Relaxed structures: AuMg

One point defect at a time was put into AuMg: Mg vacancy; Au vacancy; Mg-on-Au antisite. The perfect cell has 32 atoms. Its lattice was held, and the atoms relaxed.

A neutral Mg vacancy in AuMg (Pm-3m), 32-atom cell, relaxed in PBEsol (VASP):
{"group": "Fm-3m", "cell": {"a": 13.026}, "sites": [["Au", "32f", 0.1231, 0.1231, 0.1231], ["Au", "32f", 0.1243, 0.1243, 0.3757], ["Mg", "4b", 0, 0, 0.5], ["Mg", "8c", 0.25, 0.25, 0.25], ["Mg", "24d", 0, 0.25, 0.25], ["Mg", "24e", 0, 0, 0.2469]]}

A neutral Au vacancy in AuMg (Pm-3m), 32-atom cell, relaxed in PBEsol (VASP):
{"group": "Fm-3m", "cell": {"a": 13.026}, "sites": [["Au", "4b", 0, 0, 0.5], ["Au", "8c", 0.25, 0.25, 0.25], ["Au", "24d", 0, 0.25, 0.25], ["Au", "24e", 0, 0, 0.2506], ["Mg", "32f", 0.1235, 0.1235, 0.1235], ["Mg", "32f", 0.1253, 0.1253, 0.3747]]}

A neutral Mg-on-Au antisite in AuMg (Pm-3m), 32-atom cell, relaxed in PBEsol (VASP):
{"group": "Fm-3m", "cell": {"a": 13.026}, "sites": [["Au", "4b", 0, 0, 0.5], ["Au", "8c", 0.25, 0.25, 0.25], ["Au", "24d", 0, 0.25, 0.25], ["Au", "24e", 0, 0, 0.2396], ["Mg", "4a", 0, 0, 0], ["Mg", "32f", 0.1233, 0.1233, 0.3767], ["Mg", "32f", 0.1298, 0.1298, 0.1298]]}
